Crystal record: CoAuP (P4/nmm)

This crystal was derived from CoPdP (P4/nmm) by replacing Pd by Au.

Our DFT code relaxed the cell in r2SCAN, with our DFT code's soft PAW datasets, plane waves to 500 eV, Gaussian smearing of 0.1 eV. A copy was also relaxed with the hybrid HSE06 (our DFT code), PBEsol (our DFT code) and the hybrid HISS+SOC (our DFT code).

Computing times, on virtual CPUs of a shared AMD EPYC server
Method | k-points | One run
r2SCAN (our DFT code) | 10×10×6 | 44 s on 1 CPU
r2SCAN (GPAW) | 10×10×6 | not given
PBEsol (our DFT code) | 10×10×6 | 34 s on 1 CPU
r2SCAN+rVV10 (our DFT code) | 10×10×6 | 26 s on 1 CPU
HSE06 (our DFT code) | 8×8×5 | 41 s on 4 CPUs
HISS+SOC (our DFT code) | 8×8×5 | 2.1 min on 12 CPUs
PBEsol+DMFT (w2dynamics) | 12×12×8 | not given
One run is the wall time to compute the 6-atom cell from scratch, at fixed geometry with those k-points, plus any analysis of its bands, orbitals and charges, which differs between methods. DMFT's k-points and times are for primitive cells, which can have fewer atoms, and one run covers its bands and all the iterations of its loop.

A machine-learned potential finds that this structure, once disturbed, distorts and gains at least 10 meV per atom. The properties listed below are for a state with no moment on Co. The formation energy's elemental references include orthorhombic P. HSE06 tends to make a metal's bands too wide and its moments too large, so a GGA is often nearer to measurement. HISS+SOC tends to make a metal's bands too wide and its moments too large, so a GGA is often nearer to measurement. HISS is a doubly range-separated hybrid on PBE, with exact exchange only at middle range. The density of states is a broadened average over interpolated bands, and can be 20% or more from the value at the Fermi level itself.

The crystal is tetragonal (P4/nmm). Its primitive cell in POSCAR format:
CoAuP
1.0
3.8948 0 0
0 3.8948 0
0 0 5.5242
P Co Au
2 2 2
Direct
0.5 0 0.8045
0 0.5 0.1955
0 0 0
0.5 0.5 0
0.5 0 0.3725
0 0.5 0.6275

Formation energy (eV/atom): r2SCAN gives −0.055, HSE06 gives 0.055, PBEsol gives −0.198
Volume per atom (Å³): r2SCAN gives 13.97, HSE06 gives 13.84, PBEsol gives 13.51, HISS+SOC gives 13.59
Density of states at E_F (states/eV per atom): r2SCAN gives 0.66, HSE06 gives 0.24, PBEsol gives 0.99, HISS+SOC gives 0.23
Highest phonon at Γ (cm⁻¹): r2SCAN gives 376, HSE06 gives 390, PBEsol gives 378

It has no band gap in r2SCAN. It has none in HSE06 or HISS+SOC either. Dynamical mean-field theory (PBEsol+DMFT in w2dynamics; U = 7.3 eV and J = 0.88 eV on Co d; a static U of 2 eV on P p) describes the paramagnet at 600 K. Such results depend on U and J, and some true Mott insulators stay metals. The paramagnet is a Fermi liquid. It has a mass enhancement of 1.2 and no large unscreened d moment.

At 0 K, r2SCAN finds no imaginary vibration at the zone centre, though PBEsol finds it unstable against strain.